Relaxed structures: Ru5NiAl6

In Ru5NiAl6, one Ru atom in 20 (site 2 of 3) was replaced by Mo, Pd or Au. All runs used one cell of 48 atoms, in which the atoms and the lattice relaxed.

Ru5NiAl6 (P4/mmm), relaxed in r2SCAN:
{"group": "P4/mmm", "cell": {"a": 2.979, "c": 17.634}, "sites": [["Al", "2g", 0, 0, 0.0851], ["Al", "2g", 0, 0, 0.254], ["Al", "2g", 0, 0, 0.4193], ["Ni", "1d", 0.5, 0.5, 0.5], ["Ru", "1c", 0.5, 0.5, 0], ["Ru", "2h", 0.5, 0.5, 0.1693], ["Ru", "2h", 0.5, 0.5, 0.3396]]}

Ru5NiAl6 (P4/mmm), relaxed in PBEsol:
{"group": "P4/mmm", "cell": {"a": 2.972, "c": 17.613}, "sites": [["Al", "2g", 0, 0, 0.0849], ["Al", "2g", 0, 0, 0.2539], ["Al", "2g", 0, 0, 0.4196], ["Ni", "1d", 0.5, 0.5, 0.5], ["Ru", "1c", 0.5, 0.5, 0], ["Ru", "2h", 0.5, 0.5, 0.1691], ["Ru", "2h", 0.5, 0.5, 0.3394]]}

Mo substituting for Ru (site 2 of 3) in Ru5NiAl6 (P4/mmm), 1 in 20, relaxed in r2SCAN:
{"group": "I4mm", "cell": {"a": 5.991, "c": 35.182}, "sites": [["Al", "8c", 0.2291, 0.2291, 0.7911], ["Al", "8c", 0.2435, 0.2435, 0.8783], ["Al", "8c", 0.2446, 0.2446, 0.2073], ["Al", "8c", 0.2478, 0.2478, 0.4597], ["Al", "8c", 0.2487, 0.2487, 0.6229], ["Al", "8c", 0.2489, 0.2489, 0.0405], ["Mo", "2a", 0, 0, 0.3292], ["Ni", "2a", 0, 0, 0.0002], ["Ni", "2a", 0, 0, 0.4999], ["Ni", "4b", 0, 0.5, 0.0001], ["Ru", "2a", 0, 0, 0.0805], ["Ru", "2a", 0, 0, 0.1653], ["Ru", "2a", 0, 0, 0.2587], ["Ru", "2a", 0, 0, 0.4171], ["Ru", "2a", 0, 0, 0.5798], ["Ru", "2a", 0, 0, 0.6657], ["Ru", "2a", 0, 0, 0.7463], ["Ru", "2a", 0, 0, 0.8361], ["Ru", "2a", 0, 0, 0.9214], ["Ru", "4b", 0, 0.5, 0.08], ["Ru", "4b", 0, 0.5, 0.1652], ["Ru", "4b", 0, 0.5, 0.2498], ["Ru", "4b", 0, 0.5, 0.3347], ["Ru", "4b", 0, 0.5, 0.4204]]}

Mo substituting for Ru (site 2 of 3) in Ru5NiAl6 (P4/mmm), 1 in 20, relaxed in PBEsol:
{"group": "I4mm", "cell": {"a": 5.975, "c": 35.141}, "sites": [["Al", "8c", 0.2298, 0.2298, 0.7911], ["Al", "8c", 0.2442, 0.2442, 0.2074], ["Al", "8c", 0.2445, 0.2445, 0.8782], ["Al", "8c", 0.2481, 0.2481, 0.4599], ["Al", "8c", 0.2487, 0.2487, 0.623], ["Al", "8c", 0.249, 0.249, 0.0404], ["Mo", "2a", 0, 0, 0.3292], ["Ni", "2a", 0, 0, 0.0002], ["Ni", "2a", 0, 0, 0.4999], ["Ni", "4b", 0, 0.5, 0.0001], ["Ru", "2a", 0, 0, 0.0805], ["Ru", "2a", 0, 0, 0.1651], ["Ru", "2a", 0, 0, 0.2584], ["Ru", "2a", 0, 0, 0.4172], ["Ru", "2a", 0, 0, 0.58], ["Ru", "2a", 0, 0, 0.6659], ["Ru", "2a", 0, 0, 0.7462], ["Ru", "2a", 0, 0, 0.8362], ["Ru", "2a", 0, 0, 0.9212], ["Ru", "4b", 0, 0.5, 0.0801], ["Ru", "4b", 0, 0.5, 0.1652], ["Ru", "4b", 0, 0.5, 0.2498], ["Ru", "4b", 0, 0.5, 0.3347], ["Ru", "4b", 0, 0.5, 0.4203]]}

Pd substituting for Ru (site 2 of 3) in Ru5NiAl6 (P4/mmm), 1 in 20, relaxed in r2SCAN:
{"group": "I4mm", "cell": {"a": 5.961, "c": 35.291}, "sites": [["Al", "8c", 0.245, 0.245, 0.7918], ["Al", "8c", 0.2451, 0.2451, 0.8777], ["Al", "8c", 0.2483, 0.2483, 0.2074], ["Al", "8c", 0.2485, 0.2485, 0.4598], ["Al", "8c", 0.2496, 0.2496, 0.0403], ["Al", "8c", 0.2498, 0.2498, 0.6229], ["Ni", "2a", 0, 0, 0.0001], ["Ni", "2a", 0, 0, 0.4999], ["Ni", "4b", 0, 0.5, 0.0001], ["Pd", "2a", 0, 0, 0.3348], ["Ru", "2a", 0, 0, 0.0803], ["Ru", "2a", 0, 0, 0.1652], ["Ru", "2a", 0, 0, 0.2507], ["Ru", "2a", 0, 0, 0.4191], ["Ru", "2a", 0, 0, 0.58], ["Ru", "2a", 0, 0, 0.6654], ["Ru", "2a", 0, 0, 0.7488], ["Ru", "2a", 0, 0, 0.8348], ["Ru", "2a", 0, 0, 0.9209], ["Ru", "4b", 0, 0.5, 0.0802], ["Ru", "4b", 0, 0.5, 0.1651], ["Ru", "4b", 0, 0.5, 0.25], ["Ru", "4b", 0, 0.5, 0.3347], ["Ru", "4b", 0, 0.5, 0.4199]]}

Pd substituting for Ru (site 2 of 3) in Ru5NiAl6 (P4/mmm), 1 in 20, relaxed in PBEsol:
{"group": "I4mm", "cell": {"a": 5.948, "c": 35.236}, "sites": [["Al", "8c", 0.2456, 0.2456, 0.7919], ["Al", "8c", 0.2456, 0.2456, 0.8776], ["Al", "8c", 0.2484, 0.2484, 0.2074], ["Al", "8c", 0.2486, 0.2486, 0.4599], ["Al", "8c", 0.2495, 0.2495, 0.623], ["Al", "8c", 0.2496, 0.2496, 0.0402], ["Ni", "2a", 0, 0, 0.0001], ["Ni", "2a", 0, 0, 0.5], ["Ni", "4b", 0, 0.5, 0.0001], ["Pd", "2a", 0, 0, 0.3347], ["Ru", "2a", 0, 0, 0.0805], ["Ru", "2a", 0, 0, 0.1652], ["Ru", "2a", 0, 0, 0.2506], ["Ru", "2a", 0, 0, 0.419], ["Ru", "2a", 0, 0, 0.5801], ["Ru", "2a", 0, 0, 0.6656], ["Ru", "2a", 0, 0, 0.7488], ["Ru", "2a", 0, 0, 0.8346], ["Ru", "2a", 0, 0, 0.9208], ["Ru", "4b", 0, 0.5, 0.0803], ["Ru", "4b", 0, 0.5, 0.1652], ["Ru", "4b", 0, 0.5, 0.25], ["Ru", "4b", 0, 0.5, 0.3346], ["Ru", "4b", 0, 0.5, 0.4198]]}

Au substituting for Ru (site 2 of 3) in Ru5NiAl6 (P4/mmm), 1 in 20, relaxed in r2SCAN:
{"group": "I4mm", "cell": {"a": 5.97, "c": 35.318}, "sites": [["Al", "8c", 0.2405, 0.2405, 0.7909], ["Al", "8c", 0.2406, 0.2406, 0.8786], ["Al", "8c", 0.2469, 0.2469, 0.2071], ["Al", "8c", 0.2473, 0.2473, 0.46], ["Al", "8c", 0.2493, 0.2493, 0.0404], ["Al", "8c", 0.2496, 0.2496, 0.6229], ["Au", "2a", 0, 0, 0.3348], ["Ni", "2a", 0, 0, 0.0002], ["Ni", "2a", 0, 0, 0.5], ["Ni", "4b", 0, 0.5, 0.0002], ["Ru", "2a", 0, 0, 0.0804], ["Ru", "2a", 0, 0, 0.165], ["Ru", "2a", 0, 0, 0.2512], ["Ru", "2a", 0, 0, 0.4186], ["Ru", "2a", 0, 0, 0.58], ["Ru", "2a", 0, 0, 0.6654], ["Ru", "2a", 0, 0, 0.7476], ["Ru", "2a", 0, 0, 0.8348], ["Ru", "2a", 0, 0, 0.922], ["Ru", "4b", 0, 0.5, 0.0802], ["Ru", "4b", 0, 0.5, 0.1649], ["Ru", "4b", 0, 0.5, 0.2497], ["Ru", "4b", 0, 0.5, 0.3347], ["Ru", "4b", 0, 0.5, 0.4203]]}

Au substituting for Ru (site 2 of 3) in Ru5NiAl6 (P4/mmm), 1 in 20, relaxed in PBEsol:
{"group": "I4mm", "cell": {"a": 5.958, "c": 35.259}, "sites": [["Al", "8c", 0.241, 0.241, 0.791], ["Al", "8c", 0.2411, 0.2411, 0.8784], ["Al", "8c", 0.2467, 0.2467, 0.2072], ["Al", "8c", 0.2474, 0.2474, 0.4601], ["Al", "8c", 0.2493, 0.2493, 0.623], ["Al", "8c", 0.2493, 0.2493, 0.0403], ["Au", "2a", 0, 0, 0.3347], ["Ni", "2a", 0, 0, 0.0002], ["Ni", "2a", 0, 0, 0.5001], ["Ni", "4b", 0, 0.5, 0.0002], ["Ru", "2a", 0, 0, 0.0806], ["Ru", "2a", 0, 0, 0.1649], ["Ru", "2a", 0, 0, 0.2511], ["Ru", "2a", 0, 0, 0.4186], ["Ru", "2a", 0, 0, 0.5801], ["Ru", "2a", 0, 0, 0.6656], ["Ru", "2a", 0, 0, 0.7475], ["Ru", "2a", 0, 0, 0.8347], ["Ru", "2a", 0, 0, 0.9219], ["Ru", "4b", 0, 0.5, 0.0803], ["Ru", "4b", 0, 0.5, 0.165], ["Ru", "4b", 0, 0.5, 0.2497], ["Ru", "4b", 0, 0.5, 0.3346], ["Ru", "4b", 0, 0.5, 0.4202]]}
